Relaxed structures: Hg3Zn4Te7

The amount of Ga in Hg3Zn4Te7 was varied, by putting it in place of one Zn atom (site 3 of 4) in cells of 42, 28 and 14 atoms. In each cell the atoms and the lattice relaxed.

Hg3Zn4Te7 (Cm), relaxed in PBEsol:
{"group": "Cm", "cell": {"a": 19.308, "b": 4.416, "c": 10.818, "beta": 112.11}, "sites": [["Hg", "2a", 0.0026, 0, 0.4927], ["Hg", "2a", 0.3565, 0.5, 0.0789], ["Hg", "2a", 0.4301, 0, 0.7856], ["Te", "2a", 0.0094, 0, 0.2386], ["Te", "2a", 0.0788, 0.5, 0.9662], ["Te", "2a", 0.1482, 0, 0.6877], ["Te", "2a", 0.2126, 0.5, 0.3987], ["Te", "2a", 0.2786, 0, 0.1194], ["Te", "2a", 0.3495, 0.5, 0.8161], ["Te", "2a", 0.4211, 0, 0.5216], ["Zn", "2a", 0.0772, 0.5, 0.2094], ["Zn", "2a", 0.1447, 0, 0.9295], ["Zn", "2a", 0.2113, 0.5, 0.6427], ["Zn", "2a", 0.2794, 0, 0.3629]]}

Ga substituting for Zn (site 3 of 4) in Hg3Zn4Te7 (Cm), 8.33% Ga, relaxed in r2SCAN:
42
Lattice="-5.6897 -2.2257 -10.1595 -4.1194 -4.4484 10.1484 -9.8012 6.6627 -0.0116" pbc="T T T"
Te -6.46 -2.214 -7.763
Zn -11.513 -0.003 -6.477
Te -12.974 2.22 -6.116
Hg -7.698 -2.236 -5.217
Te -9.397 -0.001 -4.888
Zn -4.178 0.012 -3.618
Zn -13.977 2.199 -3.631
Te -5.633 -2.223 -3.213
Te -15.423 -0.007 -3.182
Hg -10.315 -4.438 -2.246
Hg -10.329 -0.022 -2.234
Hg -10.266 4.451 -2.196
Te -12.029 -2.232 -1.865
Te -2.199 -0.002 -1.885
Te -11.998 2.232 -1.888
Ga -6.654 -2.23 -0.696
Zn -16.457 -0.019 -0.726
Zn -6.652 2.227 -0.719
Te -8.157 0.013 -0.354
Te -8.11 4.441 -0.357
Te -8.159 -4.466 -0.349
Hg -12.945 -2.242 0.814
Hg -3.098 0.032 0.783
Hg -12.915 2.173 0.779
Te -4.808 -2.221 1.247
Te -14.651 -0.012 1.207
Te -4.847 2.211 1.213
Zn -9.147 -4.434 2.145
Zn -9.147 -0.011 2.147
Zn -9.132 4.44 2.111
Te -10.602 -2.224 2.415
Te -10.586 2.216 2.402
Zn -5.849 -2.227 3.708
Zn -15.625 -0.008 3.678
Te -7.292 -4.451 4.053
Te -7.286 0.001 4.056
Hg -11.776 -2.232 5.002
Hg -11.766 2.201 4.984
Te -3.709 -2.24 5.259
Te -13.506 -0.012 5.27
Zn -8.305 -0.003 6.533
Te -9.733 -2.228 6.977

Ga substituting for Zn (site 3 of 4) in Hg3Zn4Te7 (Cm), 8.33% Ga, relaxed in PBEsol:
42
Lattice="-5.632 -2.2077 -10.0724 -4.0837 -4.4134 10.0651 -9.7081 6.6101 -0.0083" pbc="T T T"
Te -6.405 -2.199 -7.688
Zn -11.4 -0.003 -6.417
Te -12.847 2.201 -6.062
Hg -7.622 -2.213 -5.158
Te -9.299 0.004 -4.839
Zn -4.135 0.016 -3.587
Zn -13.842 2.177 -3.6
Te -5.569 -2.206 -3.194
Te -15.277 -0.009 -3.154
Hg -10.215 -4.402 -2.224
Hg -10.226 -0.023 -2.208
Hg -10.17 4.413 -2.176
Te -2.171 -0.001 -1.863
Te -11.878 2.211 -1.866
Te -11.91 -2.214 -1.846
Ga -6.594 -2.213 -0.693
Zn -16.301 -0.02 -0.717
Zn -6.588 2.212 -0.712
Te -8.037 4.406 -0.351
Te -8.088 -4.44 -0.343
Te -8.084 0.021 -0.347
Hg -12.823 -2.221 0.804
Hg -3.075 0.031 0.778
Hg -12.8 2.16 0.772
Te -4.755 -2.203 1.243
Te -14.508 -0.011 1.202
Te -4.796 2.196 1.207
Zn -9.065 -4.401 2.13
Zn -9.065 -0.013 2.132
Zn -9.052 4.405 2.096
Te -10.508 -2.208 2.398
Te -10.494 2.198 2.383
Zn -5.796 -2.21 3.681
Zn -15.476 -0.01 3.654
Te -7.222 -4.418 4.021
Te -7.217 0.002 4.023
Hg -11.656 2.186 4.943
Hg -11.664 -2.211 4.961
Te -3.668 -2.221 5.219
Te -13.375 -0.01 5.234
Zn -8.23 -0.004 6.477
Te -9.644 -2.21 6.92

Ga substituting for Zn (site 3 of 4) in Hg3Zn4Te7 (Cm), 12.5% Ga, relaxed in r2SCAN:
28
Lattice="-0.0343 -8.9525 0.0074 9.7774 -2.2006 -0.0048 5.6672 2.2514 10.1422" pbc="T T T"
Hg 6.636 -6.729 0.812
Hg 6.676 -2.205 0.806
Te 4.927 -8.938 1.228
Te 4.969 -4.448 1.231
Zn 10.425 -4.427 2.148
Zn 10.405 -8.907 2.151
Te 8.983 -6.663 2.417
Te 9.003 -2.184 2.424
Zn 3.947 -4.471 3.692
Zn 3.977 0.013 3.69
Te 2.497 -6.7 4.051
Te 2.52 -2.223 4.053
Hg 7.788 -6.696 4.995
Hg 7.765 -2.228 4.965
Te 6.067 -4.461 5.278
Te 6.091 0.034 5.284
Zn 11.244 -8.897 6.519
Zn 11.272 -4.446 6.525
Te 9.851 -2.19 6.938
Te 9.83 -6.666 6.978
Hg 5.118 -4.503 7.925
Hg 5.148 -0.008 7.937
Te 13.2 -8.92 8.278
Te 13.24 -4.438 8.284
Zn 8.795 -6.686 9.434
Ga 8.722 -2.224 9.443
Te 7.273 -4.526 9.809
Te 7.312 0.101 9.805

Ga substituting for Zn (site 3 of 4) in Hg3Zn4Te7 (Cm), 12.5% Ga, relaxed in PBEsol:
28
Lattice="-0.034 -8.8825 0.0082 9.6791 -2.1833 -0.0122 5.6023 2.2329 10.0589" pbc="T T T"
Hg 6.565 -6.672 0.796
Hg 6.6 -2.187 0.782
Te 4.88 -8.867 1.22
Te 4.926 -4.412 1.229
Zn 10.293 -8.838 2.128
Zn 10.312 -4.398 2.123
Te 8.881 -6.614 2.397
Te 8.904 -2.17 2.392
Zn 3.901 -4.438 3.668
Zn 3.933 0.009 3.661
Te 2.469 -6.651 4.019
Te 2.49 -2.207 4.019
Hg 7.69 -2.208 4.917
Hg 7.7 -6.643 4.952
Te 6.008 -4.423 5.238
Te 6.031 0.031 5.244
Zn 11.128 -8.828 6.458
Zn 11.151 -4.416 6.461
Te 9.724 -6.617 6.915
Te 9.75 -2.175 6.87
Hg 5.063 -4.456 7.86
Hg 5.091 -0.007 7.871
Te 13.071 -8.846 8.205
Te 13.101 -4.4 8.213
Zn 8.702 -6.636 9.352
Ga 8.634 -2.209 9.361
Te 7.19 -4.491 9.73
Te 7.227 0.097 9.725

Ga substituting for Zn (site 3 of 4) in Hg3Zn4Te7 (Cm), 25% Ga, relaxed in r2SCAN:
14
Lattice="-0.0067 -4.506 0.003 -9.8036 2.2386 0.0006 4.1315 0.0128 -10.2114" pbc="T T T"
Hg 1.023 0.004 -9.393
Te -0.685 -2.245 -8.928
Zn -4.989 0 -8.033
Te -6.417 -2.251 -7.792
Zn -1.706 -2.252 -6.46
Te -3.142 0.003 -6.11
Hg -7.67 2.241 -5.254
Te 0.438 -2.246 -4.907
Zn -4.178 0.005 -3.627
Te -5.627 -2.247 -3.215
Hg -0.564 -2.26 -2.28
Te -2.222 -0.002 -1.865
Ga -6.675 -2.274 -0.682
Te -8.174 -0.022 -0.354

Ga substituting for Zn (site 3 of 4) in Hg3Zn4Te7 (Cm), 25% Ga, relaxed in PBEsol:
14
Lattice="-0.0064 -4.4726 0.0027 -9.7017 2.2225 0.0086 4.0966 0.0118 -10.1304" pbc="T T T"
Hg 1.013 0.007 -9.33
Te -0.657 -2.227 -8.846
Zn -4.945 -0.001 -7.96
Te -6.36 -2.236 -7.717
Zn -1.686 -2.236 -6.403
Te -3.103 0.002 -6.062
Hg -7.59 2.227 -5.195
Te 0.443 -2.229 -4.86
Zn -4.129 0.005 -3.603
Te -5.559 -2.23 -3.198
Hg -0.547 -2.244 -2.251
Te -2.187 -0.003 -1.851
Ga -6.6 -2.26 -0.677
Te -8.099 -0.024 -0.338
